Relaxed structures: ScInN2

In ScInN2, a fraction x of the In atoms was replaced by Al. Every composition used one cell of 12 atoms with 3 of these sites, and the atoms and the lattice relaxed.

Sc3AlIn2N6 (Cm), relaxed in PBEsol (VASP):
{"group": "Cm", "cell": {"a": 13.836, "b": 3.171, "c": 6.328, "beta": 103.18}, "sites": [["Al", "2a", 0.3358, 0, 0.6679], ["In", "2a", 0.1672, 0.5, 0.336], ["In", "2a", 0.168, 0.5, 0.8314], ["N", "2a", 0.1656, 0, 0.082], ["N", "2a", 0.1796, 0, 0.5903], ["N", "2a", 0.3371, 0.5, 0.4296], ["N", "2a", 0.3371, 0.5, 0.9077], ["N", "2a", 0.4907, 0, 0.7444], ["N", "2a", 0.494, 0, 0.2498], ["Sc", "2a", 0.3328, 0, 0.1647], ["Sc", "2a", 0.4948, 0.5, 0.5], ["Sc", "2a", 0.4972, 0.5, 0.996]]}

Sc3Al2InN6 (Cm), relaxed in PBEsol (VASP):
{"group": "Cm", "cell": {"a": 13.515, "b": 3.092, "c": 6.206, "beta": 103.56}, "sites": [["Al", "2a", 0.1699, 0.5, 0.3385], ["Al", "2a", 0.3321, 0, 0.659], ["In", "2a", 0.167, 0.5, 0.8325], ["N", "2a", 0.0014, 0.5, 0.2538], ["N", "2a", 0.1665, 0, 0.1124], ["N", "2a", 0.1745, 0, 0.5625], ["N", "2a", 0.3297, 0.5, 0.4253], ["N", "2a", 0.3344, 0.5, 0.9017], ["N", "2a", 0.4928, 0, 0.7455], ["Sc", "2a", 0.0004, 0, 0.4989], ["Sc", "2a", 0.3316, 0, 0.1689], ["Sc", "2a", 0.4998, 0.5, 0.001]]}

ScAlN2 (Cm), relaxed in PBEsol (VASP):
{"group": "Cm", "cell": {"a": 13.17, "b": 3.044, "c": 6.078, "beta": 103.34}, "sites": [["Al", "2a", 0.1677, 0.5, 0.3367], ["Al", "2a", 0.1685, 0.5, 0.8315], ["Al", "2a", 0.327, 0, 0.6631], ["N", "2a", 0.0038, 0.5, 0.7511], ["N", "2a", 0.0059, 0.5, 0.2537], ["N", "2a", 0.1673, 0, 0.0829], ["N", "2a", 0.1722, 0, 0.5867], ["N", "2a", 0.3265, 0.5, 0.8984], ["N", "2a", 0.3267, 0.5, 0.4285], ["Sc", "2a", 0.0012, 0, 0.9973], ["Sc", "2a", 0.003, 0, 0.5041], ["Sc", "2a", 0.3302, 0, 0.166]]}
